Computed properties of Pt2PdGa (P4/mmm)

This crystal was built from Pt2AgGa (P4/mmm) by replacing Ag by Pd.

Method
Our DFT code relaxed the cell in r2SCAN, with our DFT code's soft PAW datasets, plane waves to 500 eV, Gaussian smearing of 0.1 eV. A copy was also relaxed with the hybrid HSE06 (our DFT code).

Computing times, on virtual CPUs of a shared AMD EPYC server
Method | k-points | One run
r2SCAN (our DFT code) | 14×14×6 | 43 s on 1 CPU
TM (VASP) | 14×14×6 | not given
LAK (VASP) | 14×14×6 | not given
HSE06 (our DFT code) | 11×11×5 | 30 s on 4 CPUs
HISS+SOC (our DFT code) | 11×11×5 | 79 s on 12 CPUs
One run is the wall time to compute the 4-atom cell from scratch, at fixed geometry with those k-points, plus any analysis of its bands, orbitals and charges, which differs between methods.

The plasma energy is the unscreened one, from the bands' slopes on the Fermi surface, which was sampled on a fine grid of its own, and not on the k-mesh. It is not the plasmon's energy, which is shifted by transitions between bands. Among metals that have been measured, Drude fits to optical data mostly come within 10% of such values for simple and noble metals. They are up to about 40% lower for transition metals and their compounds, and lower still for strongly correlated ones. The mean over directions is a root mean square. Spin-orbit coupling can matter with Pt: in tests on metals with 5d elements, it lowered the plasma energy by 5% typically and 17% at most. The resistivity is only the part that phonons cause in a perfect, ordered crystal, by the Boltzmann equation with harmonic phonons and no thermal expansion. In tests, half of 74 compounds measured 1.1 to 2 times r2SCAN's value, or 1.2 to 2.1 times PBEsol's, in part from their defects. A quarter measured more, carbides often several times as much, and a few about a third less than was computed. Spin-orbit coupling is left out, and can matter with Pt: in tests with Ta, W, Re, Ir and Pt, leaving it out put the resistivity 4 to 36% low. The mean over directions is the inverse of the mean conductivity, and is near a polycrystal's value. HSE06 tends to make a metal's bands too wide and its moments too large, so a GGA is often nearer to measurement.

Properties
Property | Method and value
Formation energy (eV/atom) | r2SCAN gives −0.425, HSE06 gives −0.532
Volume per atom (Å³) | r2SCAN gives 14.83, HSE06 gives 14.80
Resistivity from phonons at 300 K (mean over directions), in μΩ cm | r2SCAN gives 5.14
Drude plasma energy (mean over directions), in eV | r2SCAN gives 6.82

It has no band gap in r2SCAN, and the states at the Fermi level are mainly Pd d and Pt d. It has none in HSE06 or HISS+SOC either.

Stability
At 0 K, r2SCAN finds no imaginary vibration in a supercell of 200 atoms.

Structure
{"space_group": "P4/mmm (No. 123)", "abc_angstrom": [2.849, 2.849, 7.305], "angles": [90, 90, 90], "sites": [["Ga", "1d", 0.5, 0.5, 0.5], ["Pd", "1c", 0.5, 0.5, 0], ["Pt", "2g", 0, 0, 0.2727]]}